Relaxed structures: Pt2Cu3

One point defect at a time was put into Pt2Cu3: Cu vacancy (site 5 of 6); Pt vacancy (site 1 of 4). The perfect cell has 30 atoms. Its lattice was held, and the atoms relaxed.

Pt2Cu3 (Pm), relaxed in r2SCAN+rVV10:
{"group": "Pm", "cell": {"a": 6.414, "b": 2.696, "c": 7.755, "beta": 104.25}, "sites": [["Cu", "1a", 0.1971, 0, 0.5783], ["Cu", "1a", 0.3922, 0, 0.189], ["Cu", "1b", 0.1094, 0.5, 0.2944], ["Cu", "1b", 0.29, 0.5, 0.893], ["Cu", "1b", 0.4874, 0.5, 0.48], ["Cu", "1b", 0.6773, 0.5, 0.0822], ["Pt", "1a", 0.5733, 0, 0.7847], ["Pt", "1a", 0.7911, 0, 0.3716], ["Pt", "1a", 0.9986, 0, 0.0021], ["Pt", "1b", 0.9008, 0.5, 0.6839]]}

A neutral Cu vacancy (site 5 of 6) in Pt2Cu3 (Pm), 30-atom cell, relaxed in r2SCAN:
29
Lattice="6.4417 0 0.0315 -1.9557 0 7.5375 0 -8.118 0" pbc="T T T"
Pt 0.003 -2.706 0.011
Cu 4.205 -6.765 0.633
Cu 4.22 -4.079 0.639
Cu 4.22 -1.333 0.639
Cu 2.163 -8.108 1.417
Cu 2.163 -5.422 1.417
Cu 2.165 -2.706 1.438
Cu 0.128 -6.765 2.205
Cu 0.121 -4.071 2.212
Cu 0.121 -1.341 2.212
Pt 4.355 -8.113 2.836
Pt 4.355 -5.417 2.836
Pt 4.365 -2.706 2.831
Cu 2.186 -6.765 3.641
Cu 2.193 -4.064 3.643
Cu 2.193 -1.348 3.643
Cu 0.127 -8.104 4.378
Cu 0.127 -5.426 4.378
Cu 0.131 -2.706 4.37
Pt 4.466 -6.765 5.205
Pt 4.466 -4.069 5.192
Pt 4.466 -1.343 5.192
Pt 2.122 -8.098 5.944
Pt 2.122 -5.432 5.944
Pt 2.164 -2.706 5.941
Cu 0.131 -4.068 6.738
Cu 0.131 -1.344 6.738
Pt -1.925 -8.104 7.529
Pt -1.925 -5.426 7.529

A neutral Cu vacancy (site 5 of 6) in Pt2Cu3 (Pm), 30-atom cell, relaxed in PBEsol:
29
Lattice="6.4145 0 0.0355 -1.9425 0 7.4961 0 -8.0732 0" pbc="T T T"
Pt 6.406 -2.691 0.046
Cu 4.187 -6.728 0.633
Cu 4.199 -4.055 0.637
Cu 4.199 -1.327 0.637
Cu 2.156 -8.061 1.404
Cu 2.156 -5.394 1.404
Cu 2.157 -2.691 1.425
Cu 0.13 -6.728 2.198
Cu 0.124 -4.047 2.203
Cu 0.124 -1.335 2.203
Pt 4.347 -8.069 2.826
Pt 4.347 -5.387 2.826
Pt 4.355 -2.691 2.821
Cu 2.186 -6.728 3.622
Cu 2.191 -4.042 3.623
Cu 2.191 -1.34 3.623
Cu 0.13 -8.06 4.362
Cu 0.13 -5.396 4.362
Cu 0.132 -2.691 4.354
Pt 4.447 -6.728 5.182
Pt 4.442 -4.046 5.168
Pt 4.442 -1.336 5.168
Pt 2.127 -8.054 5.912
Pt 2.127 -5.402 5.912
Pt 2.163 -2.691 5.909
Cu 0.129 -4.045 6.695
Cu 0.129 -1.337 6.695
Pt -1.924 -8.06 7.489
Pt -1.924 -5.396 7.489

A neutral Pt vacancy (site 1 of 4) in Pt2Cu3 (Pm), 30-atom cell, relaxed in r2SCAN:
29
Lattice="6.4417 0 0.0315 -1.9557 0 7.5375 0 -8.118 0" pbc="T T T"
Pt 6.435 -5.466 0.039
Pt 6.435 -2.652 0.039
Cu 4.246 -6.801 0.635
Cu 4.22 -4.059 0.649
Cu 4.246 -1.317 0.635
Cu 2.155 -5.443 1.426
Cu 2.155 -2.675 1.426
Cu 2.154 0 1.43
Cu 0.121 -6.819 2.159
Cu 0.136 -4.059 2.198
Cu 0.121 -1.299 2.159
Pt 4.383 -5.423 2.819
Pt 4.383 -2.695 2.819
Pt 4.386 0 2.844
Cu 2.191 -6.765 3.626
Cu 2.21 -4.059 3.636
Cu 2.191 -1.353 3.626
Cu 0.128 -5.415 4.369
Cu 0.128 -2.703 4.369
Cu 0.13 0 4.377
Pt 4.454 -6.791 5.227
Pt 4.452 -4.059 5.186
Pt 4.454 -1.327 5.227
Pt 2.161 -5.426 5.949
Pt 2.161 -2.692 5.949
Pt 2.161 0 5.955
Cu 0.117 -4.059 6.744
Cu 0.085 -6.814 6.761
Cu 0.085 -1.304 6.761

A neutral Pt vacancy (site 1 of 4) in Pt2Cu3 (Pm), 30-atom cell, relaxed in PBEsol:
29
Lattice="6.4145 0 0.0355 -1.9425 0 7.4961 0 -8.0732 0" pbc="T T T"
Pt 6.399 -5.431 0.043
Pt 6.399 -2.642 0.043
Cu 4.231 -6.767 0.635
Cu 4.199 -4.037 0.649
Cu 4.231 -1.307 0.635
Cu 2.149 -5.411 1.414
Cu 2.149 -2.662 1.414
Cu 2.147 0 1.418
Cu 0.121 -6.782 2.148
Cu 0.121 -1.291 2.148
Cu 0.139 -4.037 2.192
Pt 4.372 -5.393 2.811
Pt 4.372 -2.68 2.811
Pt 4.368 0 2.839
Cu 2.187 -6.726 3.607
Cu 2.207 -4.037 3.617
Cu 2.187 -1.347 3.607
Cu 0.131 -5.387 4.353
Cu 0.131 -2.686 4.353
Cu 0.131 0 4.36
Pt 4.431 -6.752 5.202
Pt 4.432 -4.037 5.163
Pt 4.431 -1.321 5.202
Pt 2.164 -5.395 5.918
Pt 2.164 -2.678 5.918
Pt 2.163 0 5.921
Cu 0.087 -6.772 6.717
Cu 0.118 -4.037 6.701
Cu 0.087 -1.301 6.717

A neutral Pt vacancy (site 1 of 4) in Pt2Cu3 (Pm), 30-atom cell, relaxed in r2SCAN+rVV10:
29
Lattice="6.4142 0 0.032 -1.9466 0 7.507 0 -8.0873 0" pbc="T T T"
Pt 6.401 -5.446 0.044
Pt 6.401 -2.641 0.044
Cu 4.228 -6.778 0.632
Cu 4.198 -4.044 0.646
Cu 4.228 -1.309 0.632
Cu 2.148 -5.421 1.418
Cu 2.148 -2.666 1.418
Cu 2.143 0 1.421
Cu 0.123 -6.797 2.15
Cu 0.14 -4.044 2.193
Cu 0.123 -1.291 2.15
Pt 4.369 -5.403 2.807
Pt 4.369 -2.685 2.807
Pt 4.366 0 2.835
Cu 2.183 -6.738 3.609
Cu 2.203 -4.044 3.619
Cu 2.183 -1.349 3.609
Cu 0.129 -5.395 4.35
Cu 0.129 -2.692 4.35
Cu 0.132 0 4.359
Pt 4.437 -6.764 5.208
Pt 4.434 -4.044 5.167
Pt 4.437 -1.323 5.208
Pt 2.151 -5.405 5.924
Pt 2.151 -2.683 5.924
Pt 2.156 0 5.93
Cu 0.083 -6.791 6.736
Cu 0.114 -4.044 6.718
Cu 0.083 -1.297 6.736
